Relaxed structures: CoFe

In CoFe, one Co atom in 18 (site 2 of 3) was replaced by Mn or Au. All runs used one cell of 36 atoms, in which the atoms and the lattice relaxed.

CoFe (P-3m1), spin-polarized, relaxed in r2SCAN:
{"group": "P-3m1", "cell": {"a": 4.007, "c": 9.826}, "sites": [["Co", "2c", 0, 0, 0.3749], ["Co", "2d", "1/3", "2/3", 0.0435], ["Co", "2d", "1/3", "2/3", 0.7924], ["Fe", "2c", 0, 0, 0.1254], ["Fe", "2d", "1/3", "2/3", 0.29], ["Fe", "2d", "1/3", "2/3", 0.5458]]}

Mn substituting for Co (site 2 of 3) in CoFe (P-3m1), 1 in 18, spin-polarized, relaxed in r2SCAN:
{"group": "P31m", "cell": {"a": 6.954, "c": 9.841}, "sites": [["Co", "1a", 0, 0, 0.2122], ["Co", "2b", "1/3", "2/3", 0.2074], ["Co", "2b", "1/3", "2/3", 0.9566], ["Co", "3c", 0, 0.3304, 0.7924], ["Co", "3c", 0, 0.3362, 0.0438], ["Co", "3c", 0, 0.6657, 0.6245], ["Co", "3c", 0, 0.6669, 0.3749], ["Fe", "1a", 0, 0, 0.456], ["Fe", "1a", 0, 0, 0.7063], ["Fe", "2b", "1/3", "2/3", 0.4536], ["Fe", "2b", "1/3", "2/3", 0.7089], ["Fe", "3c", 0, 0.3334, 0.2905], ["Fe", "3c", 0, 0.3336, 0.5456], ["Fe", "3c", 0, 0.6598, 0.8723], ["Fe", "3c", 0, 0.6675, 0.1253], ["Mn", "1a", 0, 0, 0.9641]]}

Mn substituting for Co (site 2 of 3) in CoFe (P-3m1), 1 in 18, spin-polarized, relaxed in PBEsol:
{"group": "P31m", "cell": {"a": 6.858, "c": 9.706}, "sites": [["Co", "1a", 0, 0, 0.2102], ["Co", "2b", "1/3", "2/3", 0.2082], ["Co", "2b", "1/3", "2/3", 0.9541], ["Co", "3c", 0, 0.332, 0.0453], ["Co", "3c", 0, 0.3321, 0.7915], ["Co", "3c", 0, 0.6664, 0.6264], ["Co", "3c", 0, 0.6669, 0.3731], ["Fe", "1a", 0, 0, 0.4587], ["Fe", "1a", 0, 0, 0.7077], ["Fe", "2b", "1/3", "2/3", 0.4574], ["Fe", "2b", "1/3", "2/3", 0.708], ["Fe", "3c", 0, 0.3334, 0.2918], ["Fe", "3c", 0, 0.3335, 0.5424], ["Fe", "3c", 0, 0.6629, 0.875], ["Fe", "3c", 0, 0.666, 0.1236], ["Mn", "1a", 0, 0, 0.9601]]}

Au substituting for Co (site 2 of 3) in CoFe (P-3m1), 1 in 18, spin-polarized, relaxed in r2SCAN:
{"group": "P31m", "cell": {"a": 6.987, "c": 9.88}, "sites": [["Au", "1a", 0, 0, 0.9555], ["Co", "1a", 0, 0, 0.216], ["Co", "2b", "1/3", "2/3", 0.2089], ["Co", "2b", "1/3", "2/3", 0.9571], ["Co", "3c", 0, 0.3295, 0.7921], ["Co", "3c", 0, 0.3457, 0.0481], ["Co", "3c", 0, 0.665, 0.6242], ["Co", "3c", 0, 0.6663, 0.3753], ["Fe", "1a", 0, 0, 0.4533], ["Fe", "1a", 0, 0, 0.6978], ["Fe", "2b", "1/3", "2/3", 0.454], ["Fe", "2b", "1/3", "2/3", 0.7085], ["Fe", "3c", 0, 0.3335, 0.5455], ["Fe", "3c", 0, 0.3344, 0.2913], ["Fe", "3c", 0, 0.6535, 0.8708], ["Fe", "3c", 0, 0.6694, 0.1262]]}

Au substituting for Co (site 2 of 3) in CoFe (P-3m1), 1 in 18, spin-polarized, relaxed in PBEsol:
{"group": "P31m", "cell": {"a": 6.888, "c": 9.773}, "sites": [["Au", "1a", 0, 0, 0.9584], ["Co", "1a", 0, 0, 0.2192], ["Co", "2b", "1/3", "2/3", 0.2086], ["Co", "2b", "1/3", "2/3", 0.9528], ["Co", "3c", 0, 0.3299, 0.7908], ["Co", "3c", 0, 0.3481, 0.0514], ["Co", "3c", 0, 0.6651, 0.6253], ["Co", "3c", 0, 0.6665, 0.3737], ["Fe", "1a", 0, 0, 0.4574], ["Fe", "1a", 0, 0, 0.6989], ["Fe", "2b", "1/3", "2/3", 0.4567], ["Fe", "2b", "1/3", "2/3", 0.7068], ["Fe", "3c", 0, 0.3337, 0.5424], ["Fe", "3c", 0, 0.335, 0.2928], ["Fe", "3c", 0, 0.6539, 0.872], ["Fe", "3c", 0, 0.6713, 0.1237]]}
